Relaxed structures: BaFeSbO6

In BaFeSbO6, the spins of the Fe atoms were started parallel, alternating in sign from one plane of Fe to the next, or absent. Indices refer to the conventional cell of the ordered crystal (P312). The atoms, the lattice and the sizes of the moments relaxed in each state.

BaFeSbO6 (P312), spins ferromagnetic, relaxed in r2SCAN (VASP):
{"group": "P312", "cell": {"a": 5.133, "c": 5.773}, "sites": [["Ba", "1a", 0, 0, 0], ["Fe", "1d", "1/3", "2/3", 0.5], ["O", "6l", 0.0178, 0.3964, 0.6879], ["Sb", "1f", "2/3", "1/3", 0.5]]}

BaFeSbO6 (P312), spins ferromagnetic, relaxed in PBEsol (VASP):
{"group": "P312", "cell": {"a": 5.133, "c": 5.711}, "sites": [["Ba", "1a", 0, 0, 0], ["Fe", "1d", "1/3", "2/3", 0.5], ["O", "6l", 0.0204, 0.3967, 0.6906], ["Sb", "1f", "2/3", "1/3", 0.5]]}

BaFeSbO6 (P312), spins alternating (0001) planes, relaxed in r2SCAN (VASP):
{"group": "P312", "cell": {"a": 5.133, "c": 5.772}, "sites": [["Ba", "1e", "2/3", "1/3", 0], ["Fe", "1b", 0, 0, 0.5], ["O", "6l", 0.0453, 0.3155, 0.6879], ["Sb", "1d", "1/3", "2/3", 0.5]]}

BaFeSbO6 (P312), spins alternating (0001) planes, relaxed in PBEsol (VASP):
{"group": "P312", "cell": {"a": 5.133, "c": 5.708}, "sites": [["Ba", "1a", 0, 0, 0], ["Fe", "1d", "1/3", "2/3", 0.5], ["O", "6l", 0.0204, 0.3968, 0.6907], ["Sb", "1f", "2/3", "1/3", 0.5]]}

BaFeSbO6 (started in P312), spins alternating (10-10) planes, relaxed in r2SCAN (VASP):
{"group": "C2", "cell": {"a": 5.133, "b": 8.888, "c": 5.775, "beta": 90.01}, "sites": [["Ba", "2a", 0, 0.9999, 0], ["Fe", "2b", 0, 0.6667, 0.5], ["O", "4c", 0.1124, 0.5089, 0.6878], ["O", "4c", 0.1802, 0.8019, 0.6876], ["O", "4c", 0.207, 0.1892, 0.6878], ["Sb", "2b", 0, 0.3333, 0.5]]}

BaFeSbO6 (started in P312), spins alternating (10-10) planes, relaxed in PBEsol (VASP):
{"group": "C2", "cell": {"a": 5.136, "b": 8.884, "c": 5.713, "beta": 90.05}, "sites": [["Ba", "2a", 0, 0.9999, 0], ["Fe", "2b", 0, 0.6668, 0.5], ["O", "4c", 0.1134, 0.5103, 0.6904], ["O", "4c", 0.1777, 0.8018, 0.69], ["O", "4c", 0.2085, 0.188, 0.6906], ["Sb", "2b", 0, 0.3332, 0.5]]}

BaFeSbO6 (started in P312), spins alternating (10-11) planes, relaxed in r2SCAN (VASP):
{"group": "C2", "cell": {"a": 5.133, "b": 8.887, "c": 5.775, "beta": 90.02}, "sites": [["Ba", "2a", 0, 0, 0], ["Fe", "2b", 0, 0.6667, 0.5], ["O", "4c", 0.1124, 0.5089, 0.6879], ["O", "4c", 0.1802, 0.8019, 0.6876], ["O", "4c", 0.207, 0.1892, 0.6878], ["Sb", "2b", 0, 0.3333, 0.5]]}

BaFeSbO6 (started in P312), spins alternating (10-11) planes, relaxed in PBEsol (VASP):
{"group": "C2", "cell": {"a": 5.136, "b": 8.884, "c": 5.712, "beta": 90.07}, "sites": [["Ba", "2a", 0, 0.9999, 0], ["Fe", "2b", 0, 0.6667, 0.5], ["O", "4c", 0.1133, 0.5103, 0.6905], ["O", "4c", 0.1778, 0.8019, 0.6899], ["O", "4c", 0.2086, 0.1879, 0.6905], ["Sb", "2b", 0, 0.3332, 0.5]]}

BaFeSbO6 (P312), no spin, relaxed in r2SCAN (VASP):
{"group": "P312", "cell": {"a": 5.128, "c": 5.755}, "sites": [["Ba", "1a", 0, 0, 0], ["Fe", "1d", "1/3", "2/3", 0.5], ["O", "6l", 0.0188, 0.405, 0.6908], ["Sb", "1f", "2/3", "1/3", 0.5]]}

BaFeSbO6 (P312), no spin, relaxed in PBEsol (VASP):
{"group": "P312", "cell": {"a": 5.129, "c": 5.701}, "sites": [["Ba", "1a", 0, 0, 0], ["Fe", "1d", "1/3", "2/3", 0.5], ["O", "6l", 0.0215, 0.401, 0.6915], ["Sb", "1f", "2/3", "1/3", 0.5]]}
